Relaxed structures: Zn6SSe2Te3

The S and Se atoms of Zn6SSe2Te3 were arranged in different patterns on the sites that they share. All patterns used one cell of 24 atoms with 6 of these sites, and the atoms and the lattice relaxed.

Zn6SSe2Te3 (Pmm2), relaxed in HSE06:
{"group": "Pmm2", "cell": {"a": 4.165, "b": 12.503, "c": 5.858}, "sites": [["S", "1d", 0.5, 0.5, 0.0009], ["Se", "2h", 0.5, 0.1699, 0.9992], ["Te", "1a", 0, 0, 0.5007], ["Te", "2g", 0, 0.337, 0.4996], ["Zn", "1b", 0, 0.5, 0.2157], ["Zn", "1c", 0.5, 0, 0.7714], ["Zn", "2g", 0, 0.168, 0.2339], ["Zn", "2h", 0.5, 0.3414, 0.7729]]}

Zn6SSe2Te3 (Aem2), relaxed in PBEsol:
{"group": "Aem2", "cell": {"a": 12.346, "b": 8.229, "c": 11.563}, "sites": [["S", "4c", 0.1662, 0.25, 0.4991], ["Se", "4c", 0.1636, 0.25, 0.9988], ["Se", "4c", 0.4974, 0.25, 0.4997], ["Te", "4a", 0, 0, 0.2493], ["Te", "8d", 0.3313, 0.0005, 0.7492], ["Zn", "4b", 0.5, 0, 0.3824], ["Zn", "4c", 0.0071, 0.25, 0.6126], ["Zn", "4c", 0.3255, 0.25, 0.6119], ["Zn", "4c", 0.3327, 0.25, 0.1141], ["Zn", "8d", 0.1658, 0.0089, 0.3873]]}

Zn6SSe2Te3 (Aem2), relaxed in r2SCAN:
{"group": "Aem2", "cell": {"a": 12.433, "b": 8.287, "c": 11.641}, "sites": [["S", "4c", 0.1662, 0.25, 0.4991], ["Se", "4c", 0.1638, 0.25, 0.9989], ["Se", "4c", 0.4975, 0.25, 0.4996], ["Te", "4a", 0, 0, 0.2493], ["Te", "8d", 0.3314, 0.0004, 0.7492], ["Zn", "4b", 0.5, 0, 0.3824], ["Zn", "4c", 0.0069, 0.25, 0.6127], ["Zn", "4c", 0.3258, 0.25, 0.612], ["Zn", "4c", 0.3327, 0.25, 0.1142], ["Zn", "8d", 0.1659, 0.0087, 0.3871]]}

Zn6SSe2Te3 (Amm2), relaxed in PBEsol:
{"group": "Amm2", "cell": {"a": 12.346, "b": 8.231, "c": 11.565}, "sites": [["S", "4c", 0.1636, 0, 0.2497], ["Se", "2b", 0.5, 0, 0.2507], ["Se", "2b", 0.5, 0, 0.7488], ["Se", "4c", 0.1662, 0, 0.7479], ["Te", "4d", 0, 0.2495, 0.4994], ["Te", "8f", 0.3314, 0.2498, 0.4992], ["Zn", "2a", 0, 0, 0.36], ["Zn", "2a", 0, 0, 0.865], ["Zn", "4c", 0.3252, 0, 0.3617], ["Zn", "4c", 0.3327, 0, 0.8644], ["Zn", "4e", 0.5, 0.2497, 0.1324], ["Zn", "8f", 0.1659, 0.241, 0.1373]]}

Zn6SSe2Te3 (Amm2), relaxed in r2SCAN:
{"group": "Amm2", "cell": {"a": 12.434, "b": 8.288, "c": 11.643}, "sites": [["S", "4c", 0.1637, 0, 0.2497], ["Se", "2b", 0.5, 0, 0.2504], ["Se", "2b", 0.5, 0, 0.7489], ["Se", "4c", 0.1663, 0, 0.7482], ["Te", "4d", 0, 0.2496, 0.4994], ["Te", "8f", 0.3314, 0.2498, 0.4992], ["Zn", "2a", 0, 0, 0.3602], ["Zn", "2a", 0, 0, 0.8651], ["Zn", "4c", 0.3255, 0, 0.3618], ["Zn", "4c", 0.3327, 0, 0.8644], ["Zn", "4e", 0.5, 0.2498, 0.1324], ["Zn", "8f", 0.1659, 0.2413, 0.1371]]}
